Relaxed structures: Ga5AlN5As

One point defect at a time was put into Ga5AlN5As: N vacancy (site 2 of 5); Ga vacancy (site 1 of 5); As-on-Ga antisite (site 5 of 5). The perfect cell has 36 atoms. Its lattice was held, and the atoms relaxed.

Ga5AlN5As (Cm), relaxed in r2SCAN:
{"group": "Cm", "cell": {"a": 12.222, "b": 3.306, "c": 7.909, "beta": 106.28}, "sites": [["Al", "2a", 0.4115, 0.5, 0.754], ["As", "2a", 0.2741, 0.5, 0.9062], ["Ga", "2a", 0.0483, 0.5, 0.108], ["Ga", "2a", 0.1016, 0.5, 0.6993], ["Ga", "2a", 0.2209, 0, 0.4519], ["Ga", "2a", 0.2739, 0, 0.1032], ["Ga", "2a", 0.4446, 0.5, 0.3833], ["N", "2a", 0.0915, 0, 0.5593], ["N", "2a", 0.1414, 0, 0.194], ["N", "2a", 0.3213, 0.5, 0.5101], ["N", "2a", 0.4327, 0, 0.2485], ["N", "2a", 0.4883, 0, 0.8321]]}

Ga5AlN5As (Cm), relaxed in PBEsol:
{"group": "Cm", "cell": {"a": 12.255, "b": 3.287, "c": 7.931, "beta": 106.28}, "sites": [["Al", "2a", 0.4123, 0.5, 0.7528], ["As", "2a", 0.2746, 0.5, 0.905], ["Ga", "2a", 0.0479, 0.5, 0.1075], ["Ga", "2a", 0.1015, 0.5, 0.6993], ["Ga", "2a", 0.2208, 0, 0.4523], ["Ga", "2a", 0.2735, 0, 0.1056], ["Ga", "2a", 0.4443, 0.5, 0.3834], ["N", "2a", 0.0911, 0, 0.5589], ["N", "2a", 0.1412, 0, 0.1947], ["N", "2a", 0.3213, 0.5, 0.5098], ["N", "2a", 0.4323, 0, 0.2473], ["N", "2a", 0.4892, 0, 0.8333]]}

A neutral N vacancy (site 2 of 5) in Ga5AlN5As (Cm), 36-atom cell, relaxed in r2SCAN:
35
Lattice="-6.1105 -4.9596 0.0599 6.1105 -4.9596 -0.0599 -2.1427 0 7.6128" pbc="T T T"
Ga 3.13 -3.288 0.738
Ga 0.385 -8.275 0.839
Ga 3.148 -6.613 0.82
Ga -2.98 -4.978 0.798
Ga 0.385 -4.951 0.839
Ga 0.303 -1.653 0.83
N 1.332 -6.613 1.466
N 1.355 -3.346 1.503
N -4.755 -4.92 1.563
N -1.354 -8.246 1.869
N -1.354 -4.98 1.869
N -1.399 -1.653 2.013
Ga -1.495 -6.613 2.927
Ga 4.602 -4.923 2.876
Ga -1.509 -3.343 2.936
Ga 1.76 -6.613 3.421
Ga 1.734 -3.306 3.43
Ga -4.377 -4.96 3.49
N 2.832 -4.932 3.848
N -3.264 -6.613 3.913
N -3.279 -3.334 3.908
N -0.059 -6.613 4.233
N -0.076 -3.359 4.236
N -6.187 -4.907 4.296
Ga -0.57 -1.653 5.213
Ga -0.227 -8.236 5.316
Ga -0.227 -4.99 5.316
Al 3.488 -4.933 5.642
Al -2.622 -3.333 5.702
Al -2.75 -6.613 5.766
N -1.907 -8.242 6.355
N -1.907 -4.983 6.355
As -4.898 -6.613 6.798
As 1.487 -5.004 6.852
As -4.624 -3.262 6.912

A neutral N vacancy (site 2 of 5) in Ga5AlN5As (Cm), 36-atom cell, relaxed in PBEsol:
35
Lattice="-6.1274 -4.9309 0.0602 6.1274 -4.9309 -0.0602 -2.1487 0 7.6342" pbc="T T T"
Ga 3.132 -3.268 0.749
Ga 0.381 -8.23 0.836
Ga 3.143 -6.574 0.831
Ga -2.995 -4.95 0.809
Ga 0.381 -4.919 0.836
Ga 0.302 -1.644 0.823
N 1.327 -6.574 1.476
N 1.355 -3.321 1.509
N -4.772 -4.898 1.57
N -1.36 -8.199 1.868
N -1.36 -4.95 1.868
N -1.404 -1.644 2.005
Ga -1.501 -6.574 2.937
Ga 4.61 -4.895 2.883
Ga -1.517 -3.323 2.943
Ga 1.761 -6.574 3.435
Ga 1.739 -3.287 3.442
Ga -4.389 -4.931 3.503
N -3.271 -6.574 3.924
N 2.84 -4.906 3.858
N -3.288 -3.312 3.919
N -0.064 -6.574 4.244
N -0.078 -3.337 4.243
N -6.205 -4.881 4.304
Ga -0.562 -1.644 5.223
Ga -0.228 -8.19 5.337
Ga -0.228 -4.959 5.337
Al 3.512 -4.929 5.658
Al -2.615 -3.289 5.718
Al -2.75 -6.574 5.781
N -1.906 -8.202 6.384
N -1.906 -4.947 6.384
As -4.909 -6.574 6.809
As 1.5 -4.977 6.866
As -4.627 -3.241 6.926

A neutral Ga vacancy (site 1 of 5) in Ga5AlN5As (Cm), 36-atom cell, relaxed in r2SCAN:
35
Lattice="-6.1105 -4.9596 0.0599 6.1105 -4.9596 -0.0599 -2.1427 0 7.6128" pbc="T T T"
Ga 0.351 -8.241 0.806
Ga 0.351 -4.985 0.806
Ga -2.982 -4.799 0.815
Ga 3.129 -3.467 0.755
Ga 0.435 -1.653 0.83
N 1.125 -6.613 1.446
N 1.342 -3.345 1.44
N -4.769 -4.921 1.5
N -1.385 -8.308 1.889
N -1.385 -4.917 1.889
N -1.154 -1.653 1.937
Ga 4.618 -5.003 2.844
Ga -1.491 -6.613 2.878
Ga -1.492 -3.263 2.904
Ga 1.745 -6.613 3.271
Ga 1.752 -3.322 3.393
Ga -4.358 -4.944 3.452
N 2.833 -4.983 3.835
N -3.282 -6.613 3.879
N -3.278 -3.283 3.895
N -0.1 -6.613 4.238
N -6.149 -4.937 4.338
N -0.039 -3.329 4.278
Ga -0.25 -8.248 5.328
Ga -0.25 -4.977 5.328
Ga -0.237 -1.653 5.293
Al -2.707 -6.613 5.717
Al 3.364 -4.995 5.689
Al -2.746 -3.271 5.749
N -1.975 -8.293 6.319
N -1.975 -4.932 6.319
N -1.887 -1.653 6.324
As -4.704 -6.613 6.974
As 1.375 -5.404 7.02
As -4.736 -2.862 7.08

A neutral Ga vacancy (site 1 of 5) in Ga5AlN5As (Cm), 36-atom cell, relaxed in PBEsol:
35
Lattice="-6.1274 -4.9309 0.0602 6.1274 -4.9309 -0.0602 -2.1487 0 7.6342" pbc="T T T"
Ga 0.352 -8.192 0.804
Ga 0.352 -4.957 0.804
Ga -2.999 -4.782 0.826
Ga 3.129 -3.436 0.766
Ga 0.427 -1.644 0.826
N 1.146 -6.574 1.447
N 1.34 -3.322 1.449
N -4.788 -4.896 1.51
N -1.387 -8.255 1.886
N -1.387 -4.894 1.886
N -1.179 -1.644 1.916
Ga 4.626 -4.975 2.847
Ga -1.492 -6.574 2.89
Ga -1.502 -3.244 2.907
Ga 1.748 -6.574 3.281
Ga 1.752 -3.3 3.403
Ga -4.375 -4.918 3.463
N 2.84 -4.952 3.843
N -3.288 -6.574 3.888
N -3.288 -3.266 3.903
N -0.098 -6.574 4.252
N -6.172 -4.911 4.343
N -0.044 -3.307 4.283
Ga -0.243 -1.644 5.31
Ga -0.241 -8.205 5.352
Ga -0.241 -4.944 5.352
Al -2.701 -6.574 5.726
Al 3.37 -4.963 5.703
Al -2.757 -3.256 5.764
N -1.969 -8.245 6.347
N -1.969 -4.904 6.347
N -1.892 -1.644 6.351
As -4.71 -6.574 6.981
As 1.384 -5.367 7.054
As -4.743 -2.851 7.115

A neutral As-on-Ga antisite (site 5 of 5) in Ga5AlN5As (Cm), 36-atom cell, relaxed in r2SCAN:
36
Lattice="-6.1105 -4.9596 0.0599 6.1105 -4.9596 -0.0599 -2.1427 0 7.6128" pbc="T T T"
Ga 3.205 -6.613 0.74
Ga -2.95 -4.975 0.746
Ga 3.161 -3.291 0.686
Ga 0.367 -8.292 0.82
Ga 0.367 -4.933 0.82
Ga 0.422 -1.653 0.793
N 1.351 -3.315 1.437
N 1.431 -6.613 1.549
N -4.76 -4.951 1.497
N -1.333 -8.254 1.881
N -1.333 -4.971 1.881
N -1.28 -1.653 1.87
Ga 4.679 -4.952 2.825
Ga -1.637 -6.613 2.9
Ga -1.431 -3.314 2.885
Ga -4.414 -4.972 3.439
Ga 1.696 -3.294 3.379
As 1.802 -6.613 3.493
N -3.435 -6.613 3.836
N 2.932 -4.987 3.797
N -3.178 -3.279 3.857
N -0.076 -3.328 4.248
N -6.186 -4.938 4.307
N -0.862 -6.613 4.6
Ga -0.335 -8.282 5.35
Ga -0.335 -4.944 5.35
Ga -0.203 -1.653 5.319
Al -2.507 -6.613 5.623
Al 3.431 -4.985 5.726
Al -2.679 -3.281 5.786
N -1.881 -1.653 6.341
N -1.956 -8.343 6.447
N -1.956 -4.883 6.447
As 1.39 -4.981 6.816
As -4.583 -6.613 6.862
As -4.72 -3.285 6.876

A neutral As-on-Ga antisite (site 5 of 5) in Ga5AlN5As (Cm), 36-atom cell, relaxed in PBEsol:
36
Lattice="-6.1274 -4.9309 0.0602 6.1274 -4.9309 -0.0602 -2.1487 0 7.6342" pbc="T T T"
Ga 3.153 -3.27 0.703
Ga 0.363 -8.235 0.822
Ga 3.19 -6.574 0.776
Ga -2.974 -4.948 0.763
Ga 0.363 -4.914 0.822
Ga 0.415 -1.644 0.795
N 1.348 -3.298 1.446
N -4.78 -4.92 1.506
N 1.413 -6.574 1.559
N -1.346 -8.209 1.873
N -1.346 -4.94 1.873
N -1.291 -1.644 1.872
Ga 4.686 -4.921 2.836
Ga -1.649 -6.574 2.897
Ga -1.442 -3.297 2.896
Ga 1.704 -3.28 3.394
As 1.801 -6.574 3.531
Ga -4.423 -4.938 3.454
N 2.941 -4.946 3.813
N -3.438 -6.574 3.852
N -3.186 -3.272 3.874
N -6.205 -4.91 4.315
N -0.077 -3.308 4.255
N -0.849 -6.574 4.589
Ga -0.204 -1.644 5.33
Ga -0.327 -8.236 5.36
Ga -0.327 -4.913 5.36
Al -2.499 -6.574 5.627
Al 3.458 -4.95 5.732
Al -2.669 -3.268 5.792
N -1.875 -1.644 6.365
N -1.95 -8.282 6.467
N -1.95 -4.867 6.467
As 1.407 -4.961 6.828
As -4.584 -6.574 6.867
As -4.72 -3.257 6.889
